Relaxed structures: Y4CSeS2

In Y4CSeS2, one S atom in 8 (site 2 of 2) was replaced by B, Br or I. All runs used one cell of 32 atoms, in which the atoms and the lattice relaxed.

Y4CSeS2 (P2/m), relaxed in PBEsol:
{"group": "P2/m", "cell": {"a": 6.621, "b": 3.794, "c": 6.773, "beta": 108.9}, "sites": [["C", "1a", 0, 0, 0], ["S", "1e", 0.5, 0.5, 0], ["S", "1g", 0.5, 0, 0.5], ["Se", "1f", 0, 0.5, 0.5], ["Y", "2m", 0.2398, 0, 0.7793], ["Y", "2n", 0.2232, 0.5, 0.2164]]}

Y4CSeS2 (P2/m), relaxed in HSE06:
{"group": "P2/m", "cell": {"a": 6.687, "b": 3.825, "c": 6.831, "beta": 108.95}, "sites": [["C", "1a", 0, 0, 0], ["S", "1e", 0.5, 0.5, 0], ["S", "1g", 0.5, 0, 0.5], ["Se", "1f", 0, 0.5, 0.5], ["Y", "2m", 0.2383, 0, 0.7808], ["Y", "2n", 0.2212, 0.5, 0.2148]]}

B substituting for S (site 2 of 2) in Y4CSeS2 (P2/m), 1 in 8, relaxed in r2SCAN:
{"group": "C2/m", "cell": {"a": 13.436, "b": 15.464, "c": 7.815, "beta": 124.9}, "sites": [["B", "2c", 0, 0, 0.5], ["C", "2a", 0, 0, 0], ["C", "2b", 0, 0.5, 0], ["C", "4g", 0, 0.2576, 0], ["S", "2d", 0, 0.5, 0.5], ["S", "4h", 0, 0.2524, 0.5], ["S", "8j", 0.2497, 0.1257, 0.0001], ["Se", "8j", 0.2485, 0.3741, 0.5009], ["Y", "4i", 0.2236, 0, 0.2153], ["Y", "4i", 0.2442, 0, 0.7499], ["Y", "8j", 0.0021, 0.1175, 0.7608], ["Y", "8j", 0.0035, 0.3778, 0.7853], ["Y", "8j", 0.2247, 0.2497, 0.2172]]}

B substituting for S (site 2 of 2) in Y4CSeS2 (P2/m), 1 in 8, relaxed in PBEsol:
{"group": "C2/m", "cell": {"a": 13.248, "b": 15.25, "c": 7.728, "beta": 124.91}, "sites": [["B", "2c", 0, 0, 0.5], ["C", "2a", 0, 0, 0], ["C", "2b", 0, 0.5, 0], ["C", "4g", 0, 0.2547, 0], ["S", "2d", 0, 0.5, 0.5], ["S", "4h", 0, 0.2521, 0.5], ["S", "8j", 0.2497, 0.1254, 0.9997], ["Se", "8j", 0.2486, 0.3743, 0.5004], ["Y", "4i", 0.2264, 0, 0.2178], ["Y", "4i", 0.249, 0, 0.7551], ["Y", "8j", 0.0022, 0.119, 0.7644], ["Y", "8j", 0.0036, 0.3765, 0.7841], ["Y", "8j", 0.2284, 0.2495, 0.2204]]}

B substituting for S (site 2 of 2) in Y4CSeS2 (P2/m), 1 in 8, relaxed in HSE06:
{"group": "C2/m", "cell": {"a": 13.397, "b": 15.41, "c": 7.79, "beta": 124.88}, "sites": [["B", "2c", 0, 0, 0.5], ["C", "2a", 0, 0, 0], ["C", "2b", 0, 0.5, 0], ["C", "4g", 0, 0.2578, 0], ["S", "2d", 0, 0.5, 0.5], ["S", "4h", 0, 0.2526, 0.5], ["S", "8j", 0.2497, 0.1257, 0.0003], ["Se", "8j", 0.2483, 0.3741, 0.5009], ["Y", "4i", 0.2231, 0, 0.215], ["Y", "4i", 0.2434, 0, 0.749], ["Y", "8j", 0.002, 0.1173, 0.7605], ["Y", "8j", 0.0035, 0.3779, 0.7858], ["Y", "8j", 0.2244, 0.2498, 0.217]]}

Br substituting for S (site 2 of 2) in Y4CSeS2 (P2/m), 1 in 8, relaxed in r2SCAN:
{"group": "C2/m", "cell": {"a": 13.462, "b": 15.361, "c": 7.941, "beta": 124.59}, "sites": [["Br", "2c", 0, 0, 0.5], ["C", "2a", 0, 0, 0], ["C", "2b", 0, 0.5, 0], ["C", "4g", 0, 0.251, 0], ["S", "2d", 0, 0.5, 0.5], ["S", "4h", 0, 0.2485, 0.5], ["S", "8j", 0.2495, 0.1243, 0.9992], ["Se", "8j", 0.2485, 0.1241, 0.4999], ["Y", "4i", 0.2165, 0.5, 0.2061], ["Y", "4i", 0.2259, 0, 0.2161], ["Y", "8j", 0.0032, 0.3744, 0.7842], ["Y", "8j", 0.0038, 0.1318, 0.7961], ["Y", "8j", 0.231, 0.2508, 0.2209]]}

Br substituting for S (site 2 of 2) in Y4CSeS2 (P2/m), 1 in 8, relaxed in PBEsol:
{"group": "C2/m", "cell": {"a": 13.278, "b": 15.175, "c": 7.845, "beta": 124.53}, "sites": [["Br", "2c", 0, 0, 0.5], ["C", "2a", 0, 0, 0], ["C", "2b", 0, 0.5, 0], ["C", "4g", 0, 0.251, 0], ["S", "2d", 0, 0.5, 0.5], ["S", "4h", 0, 0.2487, 0.5], ["S", "8j", 0.2496, 0.1245, 0.9994], ["Se", "8j", 0.2485, 0.1241, 0.4998], ["Y", "4i", 0.2183, 0.5, 0.2076], ["Y", "4i", 0.2279, 0, 0.2179], ["Y", "8j", 0.0034, 0.3746, 0.7829], ["Y", "8j", 0.0041, 0.1315, 0.7948], ["Y", "8j", 0.2324, 0.2507, 0.2222]]}

Br substituting for S (site 2 of 2) in Y4CSeS2 (P2/m), 1 in 8, relaxed in HSE06:
{"group": "C2/m", "cell": {"a": 13.407, "b": 15.303, "c": 7.915, "beta": 124.52}, "sites": [["Br", "2c", 0, 0, 0.5], ["C", "2a", 0, 0, 0], ["C", "2b", 0, 0.5, 0], ["C", "4g", 0, 0.251, 0], ["S", "2d", 0, 0.5, 0.5], ["S", "4h", 0, 0.2484, 0.5], ["S", "8j", 0.2495, 0.1243, 0.9993], ["Se", "8j", 0.2485, 0.124, 0.4999], ["Y", "4i", 0.2166, 0.5, 0.2057], ["Y", "4i", 0.2259, 0, 0.2156], ["Y", "8j", 0.0033, 0.3744, 0.7847], ["Y", "8j", 0.0038, 0.1318, 0.7965], ["Y", "8j", 0.231, 0.2508, 0.2204]]}

I substituting for S (site 2 of 2) in Y4CSeS2 (P2/m), 1 in 8, relaxed in r2SCAN:
{"group": "C2/m", "cell": {"a": 13.51, "b": 15.408, "c": 7.975, "beta": 124.63}, "sites": [["C", "2a", 0, 0, 0], ["C", "2b", 0, 0.5, 0], ["C", "4g", 0, 0.2528, 0], ["I", "2c", 0, 0, 0.5], ["S", "2d", 0, 0.5, 0.5], ["S", "4h", 0, 0.2494, 0.5], ["S", "8j", 0.2497, 0.1244, 0.0001], ["Se", "8j", 0.2489, 0.1243, 0.4995], ["Y", "4i", 0.2144, 0.5, 0.2039], ["Y", "4i", 0.2245, 0, 0.2149], ["Y", "8j", 0.0032, 0.3748, 0.784], ["Y", "8j", 0.0037, 0.1342, 0.7991], ["Y", "8j", 0.2314, 0.2513, 0.2213]]}

I substituting for S (site 2 of 2) in Y4CSeS2 (P2/m), 1 in 8, relaxed in PBEsol:
{"group": "C2/m", "cell": {"a": 13.323, "b": 15.217, "c": 7.877, "beta": 124.57}, "sites": [["C", "2a", 0, 0, 0], ["C", "2b", 0, 0.5, 0], ["C", "4g", 0, 0.2529, 0], ["I", "2c", 0, 0, 0.5], ["S", "2d", 0, 0.5, 0.5], ["S", "4h", 0, 0.2495, 0.5], ["S", "8j", 0.2497, 0.1246, 0.0002], ["Se", "8j", 0.2487, 0.1242, 0.4994], ["Y", "4i", 0.216, 0.5, 0.2051], ["Y", "4i", 0.2267, 0, 0.2167], ["Y", "8j", 0.0034, 0.3751, 0.7826], ["Y", "8j", 0.004, 0.134, 0.7978], ["Y", "8j", 0.2328, 0.2513, 0.2226]]}

I substituting for S (site 2 of 2) in Y4CSeS2 (P2/m), 1 in 8, relaxed in HSE06:
{"group": "C2/m", "cell": {"a": 13.452, "b": 15.346, "c": 7.948, "beta": 124.56}, "sites": [["C", "2a", 0, 0, 0], ["C", "2b", 0, 0.5, 0], ["C", "4g", 0, 0.2528, 0], ["I", "2c", 0, 0, 0.5], ["S", "2d", 0, 0.5, 0.5], ["S", "4h", 0, 0.2492, 0.5], ["S", "8j", 0.2497, 0.1244, 0.0001], ["Se", "8j", 0.2488, 0.1242, 0.4995], ["Y", "4i", 0.2147, 0.5, 0.2035], ["Y", "4i", 0.2246, 0, 0.2145], ["Y", "8j", 0.0032, 0.3748, 0.7844], ["Y", "8j", 0.0038, 0.1341, 0.7993], ["Y", "8j", 0.2314, 0.2513, 0.2208]]}
